Relaxed structures: WMoCo2Al4

Biaxial strain was applied to WMoCo2Al4 in the (001) plane. Positive strain is tensile. Indices refer to the conventional cell of the ordered crystal (Pmm2). On the tetragonal axes of the simpler crystal in which Al and Co aren't told apart, (001) is of the type {001}. The atoms and the rest of the lattice relaxed, so that the only stress is the imposed one.

WMoCo2Al4 (Pmm2), -1% biaxial strain in the (001) plane, spin-polarized, not the ground state, relaxed in PBE (VASP):
{"group": "Pmm2", "cell": {"a": 3.473, "b": 3.82, "c": 8.31}, "sites": [["Al", "1a", 0, 0, 0.5341], ["Al", "1b", 0, 0.5, 0.2326], ["Al", "1b", 0, 0.5, 0.7567], ["Al", "1c", 0.5, 0, 0.243], ["Co", "1c", 0.5, 0, 0.7638], ["Co", "1d", 0.5, 0.5, 0.9853], ["Mo", "1a", 0, 0, 0.9923], ["W", "1d", 0.5, 0.5, 0.4922]]}

WMoCo2Al4 (Pmm2), -0.5% biaxial strain in the (001) plane, spin-polarized, not the ground state, relaxed in PBE (VASP):
{"group": "Pmm2", "cell": {"a": 3.491, "b": 3.839, "c": 8.273}, "sites": [["Al", "1a", 0, 0, 0.5336], ["Al", "1b", 0, 0.5, 0.2327], ["Al", "1b", 0, 0.5, 0.7569], ["Al", "1c", 0.5, 0, 0.2424], ["Co", "1c", 0.5, 0, 0.7639], ["Co", "1d", 0.5, 0.5, 0.9856], ["Mo", "1a", 0, 0, 0.9918], ["W", "1d", 0.5, 0.5, 0.4931]]}

WMoCo2Al4 (Pmm2), +0.5% biaxial strain in the (001) plane, spin-polarized, not the ground state, relaxed in PBE (VASP):
{"group": "Pmm2", "cell": {"a": 3.526, "b": 3.878, "c": 8.194}, "sites": [["Al", "1a", 0, 0, 0.5325], ["Al", "1b", 0, 0.5, 0.233], ["Al", "1b", 0, 0.5, 0.7575], ["Al", "1c", 0.5, 0, 0.2412], ["Co", "1c", 0.5, 0, 0.7639], ["Co", "1d", 0.5, 0.5, 0.9864], ["Mo", "1a", 0, 0, 0.9904], ["W", "1d", 0.5, 0.5, 0.4951]]}

WMoCo2Al4 (Pmm2), +1% biaxial strain in the (001) plane, spin-polarized, not the ground state, relaxed in PBE (VASP):
{"group": "Pmm2", "cell": {"a": 3.544, "b": 3.897, "c": 8.152}, "sites": [["Al", "1a", 0, 0, 0.532], ["Al", "1b", 0, 0.5, 0.233], ["Al", "1b", 0, 0.5, 0.7579], ["Al", "1c", 0.5, 0, 0.2407], ["Co", "1c", 0.5, 0, 0.7639], ["Co", "1d", 0.5, 0.5, 0.9867], ["Mo", "1a", 0, 0, 0.9897], ["W", "1d", 0.5, 0.5, 0.4962]]}

WMoCo2Al4 (Pmm2), +1% biaxial strain in the (001) plane, other dimensions held, spin-polarized, not the ground state, relaxed in PBE (VASP):
{"group": "Pmm2", "cell": {"a": 3.544, "b": 3.897, "c": 8.234}, "sites": [["Al", "1a", 0, 0, 0.5331], ["Al", "1b", 0, 0.5, 0.2328], ["Al", "1b", 0, 0.5, 0.7575], ["Al", "1c", 0.5, 0, 0.2409], ["Co", "1c", 0.5, 0, 0.7643], ["Co", "1d", 0.5, 0.5, 0.986], ["Mo", "1a", 0, 0, 0.9903], ["W", "1d", 0.5, 0.5, 0.495]]}
